Computed properties of CsLiCdO2 (P-1)

The starting structure is a calculated one from the Alexandria database (agm002343049).

We optimised the atoms and lattice with plane-wave HSE06 in our DFT code, keeping the symmetry. We then ran r2SCAN+D4 (our DFT code) on the result. For comparison we relaxed it with r2SCAN (our DFT code) and the machine-learned potential SevenNet-l3i5.

Computing times, on virtual CPUs of a shared Intel Xeon server
Method | k-points | One run
HSE06 (our DFT code) | 7×4×3 | 3.1 min on 2 CPUs
r2SCAN (our DFT code) | 7×4×3 | 1.8 min on 2 CPUs
r2SCAN+D4 (our DFT code) | 7×4×3 | 4.6 min on 1 CPU
SCAN+rVV10 (VASP) | 7×4×3 | not given
HSEsol (our DFT code) | 4×3×2 | 5.9 min on 1 CPU
SevenNet-l3i5 | n/a | under 1 s on 1 CPU
One run is the wall time to compute the 10-atom cell from scratch, at fixed geometry with those k-points, plus any analysis of its bands, orbitals and charges, which differs between methods. Semilocal runs correct the energies, forces and stresses of HSEsol (our DFT code) for a coarse k-mesh, and a single run's time leaves them out.

To within 0.02 Å, the relaxed crystal has the higher symmetry C2/m. In a test of crystals so near a higher symmetry, about one in twenty had stopped over 1 meV per atom short of its minimum.

Property | Method and value
Band gap (eV) | HSE06 gives 2.91, r2SCAN gives 2.03, r2SCAN+D4 gives 2.05
Formation energy (eV/atom) | HSE06 gives −1.304, r2SCAN gives −1.470, SevenNet-l3i5 gives −1.314
Volume per atom (Å³) | HSE06 gives 17.51, r2SCAN gives 17.44, SevenNet-l3i5 gives 18.44
Bulk modulus (GPa) | SevenNet-l3i5 gives 39
Harmonic-mean electron mass (m_e) | r2SCAN gives 0.355, r2SCAN+D4 gives 0.355
Shear modulus (GPa) | SevenNet-l3i5 gives 17
Debye temperature from elasticity (K) | SevenNet-l3i5 gives 227

In HSE06 the gap is indirect.

At 0 K, PBEsol in our DFT code finds no imaginary vibration at the zone centre.

The crystal is triclinic (P-1). Its primitive cell in POSCAR format:
CsLiCdO2
1.0
3.6775 0.0009 -0.0148
1.8375 5.7669 -0.016
0.0291 1.7058 8.2553
Li O Cd Cs
2 4 2 2
Direct
0.1893 0.1215 0.5434
0.8107 0.8785 0.4566
0.132 0.2364 0.7748
0.868 0.7636 0.2252
0.3616 0.777 0.5512
0.6384 0.223 0.4488
0.4517 0.5964 0.3266
0.5483 0.4036 0.6734
0.1597 0.18 0.1469
0.8403 0.82 0.8531